Pb2Ge3Si7 (Cm)

Pb2Ge3Si7 was built from Sn2Ge3Si7 (Cm; itself made from Si by substitution) by replacing Sn by Pb.

Method
The geometry is from r2SCAN (VASP, 520 eV cutoff) under symmetry constraints. Values from the machine-learned potential SevenNet-l3i5 follow a separate relaxation.

Computing times, on virtual CPUs of a shared Intel Xeon server
Method | k-points | One run
r2SCAN (VASP) | 9×5×9 | not given
r2SCAN (GPAW) | 9×5×9 | 17 min on 8 CPUs
TPSS (VASP) | 9×5×9 | not given
SevenNet-l3i5 | n/a | under 1 s on 1 CPU
One run is the wall time to compute the 12-atom cell from scratch, at fixed geometry with those k-points, plus any analysis of its bands, orbitals and charges, which differs between methods.

The density of states is a broadened average over interpolated bands, and can be 20% or more from the value at the Fermi level itself.

Structure
The crystal is monoclinic (Cm). Its primitive cell in POSCAR format:
Pb2Ge3Si7
1.0
0 -3.8902 0
-6.6291 0 -0.0051
-0.0298 1.9451 -10.8271
Si Ge Pb
7 3 2
Direct
0.5521 0.9391 0.1043
0.4481 0.4328 0.8961
0.4472 0.0669 0.8944
0.8961 0.9349 0.7922
0.9057 0.577 0.8115
0.0957 0.4207 0.1913
0.1041 0.0645 0.2082
0.5502 0.5671 0.1003
0.7843 0.0232 0.5686
0.2158 0.9753 0.4315
0.7951 0.4231 0.5902
0.2057 0.5755 0.4114

Properties
Property | Method and value
Formation energy (eV/atom) | r2SCAN gives 0.202, SevenNet-l3i5 gives 0.180
Volume per atom (Å³) | r2SCAN gives 23.27, SevenNet-l3i5 gives 23.95
Bulk modulus (GPa) | SevenNet-l3i5 gives 56
Density of states within 0.4 eV of E_F (states/eV per atom) | r2SCAN gives 0.23

It has no band gap in r2SCAN.

Stability
At 0 K, SevenNet-l3i5 finds a vibration that is very soft or unstable. In r2SCAN it is unstable against its elements.